Relaxed structures: Hf2Pd9Bi

One point defect at a time was put into Hf2Pd9Bi: Hf-on-Pd antisite (site 2 of 4); Pd vacancy (site 3 of 4); Pd vacancy (site 4 of 4). The perfect cell has 24 atoms. Its lattice was held, and the atoms relaxed.

Hf2Pd9Bi (P4/mmm), relaxed in r2SCAN:
{"group": "P4/mmm", "cell": {"a": 4.01, "c": 12.143}, "sites": [["Bi", "1a", 0, 0, 0], ["Hf", "2g", 0, 0, 0.3368], ["Pd", "1c", 0.5, 0.5, 0], ["Pd", "2e", 0, 0.5, 0.5], ["Pd", "2h", 0.5, 0.5, 0.338], ["Pd", "4i", 0, 0.5, 0.1786]]}

Hf2Pd9Bi (P4/mmm), relaxed in PBEsol:
{"group": "P4/mmm", "cell": {"a": 3.985, "c": 12.04}, "sites": [["Bi", "1a", 0, 0, 0], ["Hf", "2g", 0, 0, 0.3367], ["Pd", "1c", 0.5, 0.5, 0], ["Pd", "2e", 0, 0.5, 0.5], ["Pd", "2h", 0.5, 0.5, 0.3373], ["Pd", "4i", 0, 0.5, 0.1773]]}

A neutral Hf-on-Pd antisite (site 2 of 4) in Hf2Pd9Bi (P4/mmm), 24-atom cell, relaxed in r2SCAN:
{"group": "Fmmm", "cell": {"a": 8.02, "b": 8.02, "c": 24.285}, "sites": [["Bi", "8d", 0.25, 0, 0.25], ["Hf", "4a", 0, 0, 0], ["Hf", "16n", 0.2309, 0, 0.4138], ["Pd", "4b", 0, 0, 0.5], ["Pd", "8c", 0, 0.25, 0.25], ["Pd", "8e", 0.25, 0.25, 0], ["Pd", "8i", 0, 0, 0.1618], ["Pd", "8i", 0, 0, 0.3363], ["Pd", "16j", 0.25, 0.25, 0.1623], ["Pd", "16m", 0, 0.2386, 0.0827]]}

A neutral Hf-on-Pd antisite (site 2 of 4) in Hf2Pd9Bi (P4/mmm), 24-atom cell, relaxed in PBEsol:
{"group": "Fmmm", "cell": {"a": 7.969, "b": 7.969, "c": 24.079}, "sites": [["Bi", "8d", 0.25, 0, 0.25], ["Hf", "4a", 0, 0, 0], ["Hf", "16n", 0.2331, 0, 0.4142], ["Pd", "4b", 0, 0, 0.5], ["Pd", "8c", 0, 0.25, 0.25], ["Pd", "8e", 0.25, 0.25, 0], ["Pd", "8i", 0, 0, 0.1621], ["Pd", "8i", 0, 0, 0.336], ["Pd", "16j", 0.25, 0.25, 0.1629], ["Pd", "16m", 0, 0.241, 0.0831]]}

A neutral Pd vacancy (site 3 of 4) in Hf2Pd9Bi (P4/mmm), 24-atom cell, relaxed in r2SCAN:
{"group": "I4mm", "cell": {"a": 5.671, "c": 24.285}, "sites": [["Bi", "4b", 0, 0.5, 0.0008], ["Hf", "4b", 0, 0.5, 0.1685], ["Hf", "4b", 0, 0.5, 0.3309], ["Pd", "2a", 0, 0, 0.0015], ["Pd", "2a", 0, 0, 0.3295], ["Pd", "2a", 0, 0, 0.5001], ["Pd", "2a", 0, 0, 0.6687], ["Pd", "2a", 0, 0, 0.8304], ["Pd", "8c", 0.2456, 0.2456, 0.0917], ["Pd", "8c", 0.2481, 0.2481, 0.2482], ["Pd", "8c", 0.2496, 0.2496, 0.9103]]}

A neutral Pd vacancy (site 3 of 4) in Hf2Pd9Bi (P4/mmm), 24-atom cell, relaxed in PBEsol:
{"group": "I4mm", "cell": {"a": 5.635, "c": 24.079}, "sites": [["Bi", "4b", 0, 0.5, 0.0007], ["Hf", "4b", 0, 0.5, 0.1684], ["Hf", "4b", 0, 0.5, 0.331], ["Pd", "2a", 0, 0, 0.0014], ["Pd", "2a", 0, 0, 0.33], ["Pd", "2a", 0, 0, 0.5001], ["Pd", "2a", 0, 0, 0.6684], ["Pd", "2a", 0, 0, 0.8309], ["Pd", "8c", 0.2463, 0.2463, 0.0908], ["Pd", "8c", 0.2484, 0.2484, 0.2484], ["Pd", "8c", 0.2498, 0.2498, 0.911]]}

A neutral Pd vacancy (site 4 of 4) in Hf2Pd9Bi (P4/mmm), 24-atom cell, relaxed in r2SCAN:
23
Lattice="-4.0101 4.0101 0 -4.0101 -4.0101 0 4.0101 0 12.1426" pbc="T T T"
Bi -4.01 -3.893 0.098
Bi -4.01 -0.117 0.098
Pd -6.015 0 2.166
Pd -2.005 0 2.166
Pd -4.01 2.005 2.203
Pd -2.044 -2.005 4.08
Hf -4.01 -0.019 4.076
Hf 0 0.019 4.076
Pd -1.966 2.005 4.08
Pd -6.015 0 6.048
Pd -2.005 0 6.048
Pd -4.01 2.005 6.033
Pd -4.01 -2.005 6.058
Pd -1.992 -2.005 8.024
Pd -2.018 2.005 8.024
Hf -4.01 -0.011 8.07
Hf 0 0.011 8.07
Pd 0 -2.005 9.994
Pd -2.005 0 9.984
Pd 2.005 0 9.984
Pd 0 2.005 9.957
Pd -1.893 2.005 12.11
Pd 1.893 2.005 12.11

A neutral Pd vacancy (site 4 of 4) in Hf2Pd9Bi (P4/mmm), 24-atom cell, relaxed in PBEsol:
23
Lattice="-3.9845 3.9845 0 -3.9845 -3.9845 0 3.9845 0 12.0396" pbc="T T T"
Bi -3.985 -3.857 0.094
Bi -3.985 -0.127 0.094
Pd -5.977 0 2.131
Pd -1.992 0 2.131
Pd -3.985 1.992 2.166
Pd -2.021 -1.992 4.041
Hf -3.985 -0.021 4.033
Hf 0 0.021 4.033
Pd -1.963 1.992 4.041
Pd -3.985 -1.992 6.003
Pd -5.977 0 5.997
Pd -1.992 0 5.997
Pd -3.985 1.992 5.986
Pd -1.982 -1.992 7.965
Hf -3.985 -0.011 8
Hf 0 0.011 8
Pd -2.003 1.992 7.965
Pd 0 -1.992 9.92
Pd -1.992 0 9.916
Pd 1.992 0 9.916
Pd 0 1.992 9.888
Pd -1.873 1.992 12.011
Pd 1.873 1.992 12.011
